Relaxed structures: ScGe2TaO6

Hydrostatic pressure was applied to ScGe2TaO6. The atoms and the lattice relaxed at each pressure.

ScGe2TaO6 (Fm-3m), unstable to distortion according to a learned potential, relaxed in PBE (Quantum ESPRESSO):
{"group": "Fm-3m", "cell": {"a": 8.046}, "sites": [["Ge", "8c", 0.25, 0.25, 0.25], ["O", "24e", 0, 0, 0.255], ["Sc", "4a", 0, 0, 0], ["Ta", "4b", 0, 0, 0.5]]}

ScGe2TaO6 (Fm-3m), unstable to distortion according to a learned potential, relaxed in PW91 (GPAW):
{"group": "Fm-3m", "cell": {"a": 8.045}, "sites": [["Ge", "8c", 0.25, 0.25, 0.25], ["O", "24e", 0, 0, 0.2546], ["Sc", "4a", 0, 0, 0], ["Ta", "4b", 0, 0, 0.5]]}

ScGe2TaO6 (Fm-3m), at 4 GPa, relaxed in PBE (Quantum ESPRESSO):
{"group": "Fm-3m", "cell": {"a": 7.983}, "sites": [["Ge", "8c", 0.25, 0.25, 0.25], ["O", "24e", 0, 0, 0.2545], ["Sc", "4a", 0, 0, 0], ["Ta", "4b", 0, 0, 0.5]]}

ScGe2TaO6 (Fm-3m), at 4 GPa, relaxed in PW91 (GPAW):
{"group": "Fm-3m", "cell": {"a": 7.983}, "sites": [["Ge", "8c", 0.25, 0.25, 0.25], ["O", "24e", 0, 0, 0.2541], ["Sc", "4a", 0, 0, 0], ["Ta", "4b", 0, 0, 0.5]]}

ScGe2TaO6 (Fm-3m), at 8 GPa, relaxed in PBE (Quantum ESPRESSO):
{"group": "Fm-3m", "cell": {"a": 7.926}, "sites": [["Ge", "8c", 0.25, 0.25, 0.25], ["O", "24e", 0, 0, 0.2541], ["Sc", "4a", 0, 0, 0], ["Ta", "4b", 0, 0, 0.5]]}

ScGe2TaO6 (Fm-3m), at 8 GPa, relaxed in PW91 (GPAW):
{"group": "Fm-3m", "cell": {"a": 7.927}, "sites": [["Ge", "8c", 0.25, 0.25, 0.25], ["O", "24e", 0, 0, 0.2537], ["Sc", "4a", 0, 0, 0], ["Ta", "4b", 0, 0, 0.5]]}

ScGe2TaO6 (Fm-3m), at 12 GPa, relaxed in PBE (Quantum ESPRESSO):
{"group": "Fm-3m", "cell": {"a": 7.874}, "sites": [["Ge", "8c", 0.25, 0.25, 0.25], ["O", "24e", 0, 0, 0.2537], ["Sc", "4a", 0, 0, 0], ["Ta", "4b", 0, 0, 0.5]]}

ScGe2TaO6 (Fm-3m), at 12 GPa, relaxed in PW91 (GPAW):
{"group": "Fm-3m", "cell": {"a": 7.876}, "sites": [["Ge", "8c", 0.25, 0.25, 0.25], ["O", "24e", 0, 0, 0.2533], ["Sc", "4a", 0, 0, 0], ["Ta", "4b", 0, 0, 0.5]]}

ScGe2TaO6 (Fm-3m), at 16 GPa, relaxed in PBE (Quantum ESPRESSO):
{"group": "Fm-3m", "cell": {"a": 7.827}, "sites": [["Ge", "8c", 0.25, 0.25, 0.25], ["O", "24e", 0, 0, 0.2534], ["Sc", "4a", 0, 0, 0], ["Ta", "4b", 0, 0, 0.5]]}

ScGe2TaO6 (Fm-3m), at 16 GPa, relaxed in PW91 (GPAW):
{"group": "Fm-3m", "cell": {"a": 7.829}, "sites": [["Ge", "8c", 0.25, 0.25, 0.25], ["O", "24e", 0, 0, 0.253], ["Sc", "4a", 0, 0, 0], ["Ta", "4b", 0, 0, 0.5]]}
